Crystal record: La2Ag2SbP (P-6m2)

La2Ag2SbP was derived from La2Pt2SbP (P3m1) by replacing Pt by Ag.

Structure relaxed by r2SCAN in our DFT code. Relaxed separately: PBEsol (our DFT code).

Computing times, on virtual CPUs of a shared AMD EPYC server
Method | k-points | One run
r2SCAN (our DFT code) | 9×9×4 | 57 s on 1 CPU
PBEsol (our DFT code) | 9×9×4 | 38 s on 1 CPU
TM (VASP) | 9×9×4 | not given
revTPSS (VASP) | 9×9×4 | not given
HSE06 (our DFT code) | 7×7×3 | 1.7 min on 2 CPUs
HISS (our DFT code) | 7×7×3 | 1.7 min on 2 CPUs
One run is the wall time to compute the 6-atom cell from scratch, at fixed geometry with those k-points, plus any analysis of its bands, orbitals and charges, which differs between methods.

The formation energy's elemental references include orthorhombic P. The plasma energy is the unscreened one, from the bands' slopes on the Fermi surface, which was sampled on a fine grid of its own, and not on the k-mesh. It is not the plasmon's energy, which is shifted by transitions between bands. Among metals that have been measured, Drude fits to optical data mostly come within 10% of such values for simple and noble metals. They are up to about 40% lower for transition metals and their compounds, and lower still for strongly correlated ones. The mean over directions is a root mean square. The product ρλ of resistivity and mean free path follows from the Fermi surface alone, which was sampled on a fine grid of its own, and not on the k-mesh. It assumes one mean free path λ for all electrons, and gives neither ρ nor λ by itself. The smaller it is, the less resistivity a thin film's or wire's surfaces add. As a guide to real films it is rough: among metals that have been measured, fits to resistivity against thickness match it for some, and are larger for most, at times tenfold. The mean over directions is a harmonic one.

The crystal is hexagonal, P-6m2 (No. 187), with a = 4.525 Å, c = 8.416 Å. Its sites are P 1e (2/3, 1/3, 0); Sb 1d (1/3, 2/3, 1/2); La 2g (0, 0, 0.237); Ag 1c (1/3, 2/3, 0), 1f (2/3, 1/3, 1/2).

Formation energy (eV/atom): r2SCAN gives −0.845, PBEsol gives −0.769
Volume per atom (Å³): r2SCAN gives 24.87, PBEsol gives 23.81
Drude plasma energy (mean over directions), in eV: r2SCAN gives 3.12, PBEsol gives 3.11
Resistivity times mean free path, ρλ (mean over directions), in 10⁻¹⁶ Ω m²: r2SCAN gives 16.4, PBEsol gives 15.9

It has no band gap in r2SCAN. It has none in HSE06 or HISS either.

At 0 K, PBEsol finds an imaginary vibration in a supercell of 192 atoms, which may only come from too few k-points.